Monoclinic ZrTaTiNiSi4 from first principles

ZrTaTiNiSi4 was derived from ZrTi2NiSi4 (Pm; itself made from TiSi by substitution) by making a 1 + 1 superlattice of Ti and Ta (100) planes (on the ordered crystal's own axes).

How was it computed?
r2SCAN: meta-GGA DFT (VASP), gave the structure
PBEsol: plane-wave DFT (VASP), relaxed for itself
SevenNet-0: machine-learned potential, relaxed for itself

Computing times, on virtual CPUs of a shared Intel Xeon server
Method | k-points | One run
r2SCAN (VASP) | 11×8×6 | not given
r2SCAN (GPAW) | 11×8×6 | 6.9 min on 8 CPUs
PBEsol (VASP) | 11×8×6 | not given
LAK (VASP) | 11×8×6 | not given
SevenNet-0 | n/a | under 1 s on 1 CPU
One run is the wall time to compute the 8-atom cell from scratch, at fixed geometry with those k-points, plus any analysis of its bands, orbitals and charges, which differs between methods.

The properties listed below are for a state with no moment on Ni. The density of states is a broadened average over interpolated bands, and can be 20% or more from the value at the Fermi level itself.

Where are the atoms?
The crystal is monoclinic (Pm). Its primitive cell in POSCAR format:
ZrTaTiNiSi4
1.0
-3.6699 0 0
0 -0.8023 -4.8553
0 -6.9494 0.0993
Si Ta Ti Ni Zr
4 1 1 1 1
Direct
0.5 0.0963 0.4454
0 0.795 0.5215
0 0.7016 0.0018
0.5 0.4146 0.9437
0.5 0.6103 0.2898
0 0.1497 0.176
0.5 0.9535 0.9428
0 0.279 0.679

What does the calculation predict?
Property | Method and value
Formation energy (eV/atom) | r2SCAN gives −0.514, PBEsol gives −0.574, SevenNet-0 gives −0.624
Volume per atom (Å³) | r2SCAN gives 15.51, PBEsol gives 15.10, SevenNet-0 gives 15.74
Bulk modulus (GPa) | SevenNet-0 gives 133
Density of states within 0.4 eV of E_F (states/eV per atom) | r2SCAN gives 0.43, PBEsol gives 0.47

It has no band gap in r2SCAN.

What is known of its stability?
At 0 K, SevenNet-0 finds it unstable, with imaginary vibration in a supercell of 64 atoms (down to 83i cm⁻¹).